Crystal record: Cd4MgHgSe4Te2 (Pmn21)

This crystal was derived from Cd2HgSe2Te (Imm2; itself made from CdSe by substitution) by making a 2 + 2 superlattice of Hg and Mg (010) planes ({100} on the underlying tetragonal axes).

Method
HSE06: hybrid DFT (our DFT code), gave the structure
G0W0@HSE06: many-body GW (VASP), at the HSE06 geometry

Computing times, on virtual CPUs of a shared AMD EPYC server
Method | k-points | One run
HSE06 (our DFT code) | 5×3×1 | 2 min on 6 CPUs
r2SCAN (our DFT code) | 5×3×1 | 2.6 min on 2 CPUs
MS2 (VASP) | 5×3×1 | not given
TPSSh (VASP) | 3×2×1 | not given
G0W0@HSE06 (VASP) | 2×1×1 | not given
evGW0@PBEsol (VASP) | 2×1×1 | not given
One run is the wall time to compute the 24-atom cell from scratch, at fixed geometry with those k-points, plus any analysis of its bands, orbitals and charges, which differs between methods.

The G0W0@HSE06 gap is rough, as its basis and k-mesh aren't fully converged. Spin-orbit coupling is left out of the properties listed below, though the crystal holds Hg and Te.

Structure
{"space_group": "Pmn21 (No. 31)", "abc_angstrom": [4.44, 8.861, 18.717], "angles": [90, 90, 90], "sites": [["Se", "2a", 0, 0.1259, 0.2516], ["Se", "2a", 0, 0.6241, 0.2537], ["Se", "2a", 0, 0.1241, 0.9115], ["Se", "2a", 0, 0.6259, 0.9132], ["Cd", "2a", 0, 0.876, 0.9932], ["Cd", "2a", 0, 0.3741, 0.9921], ["Cd", "2a", 0, 0.8749, 0.332], ["Cd", "2a", 0, 0.3751, 0.3334], ["Te", "2a", 0, 0.1172, 0.5852], ["Te", "2a", 0, 0.6332, 0.5842], ["Mg", "2a", 0, 0.8743, 0.6792], ["Hg", "2a", 0, 0.3761, 0.6707]]}

Stability
At 0 K, the machine-learned potential PET-MAD-S 1.6 finds no imaginary vibration in a supercell of 48 atoms.

Properties
Method | Band gap (eV) | Formation energy (eV/atom) | Volume per atom (Å³) | Harmonic-mean electron mass (m_e)
HSE06 | 1.23 | −0.723 | 30.68 | 0.105
G0W0@HSE06 | 1.42 | n/a | n/a | n/a

In HSE06 the gap is direct in this ordered cell. The self-consistent evGW0@PBEsol in the program VASP gives a band gap of 1.00 eV. PBEsol in our DFT code disagrees on the band gap, giving 0.37 eV. Local-orbital PBEsol+D3 in the program SIESTA disagrees on the band gap, giving 0.60 eV.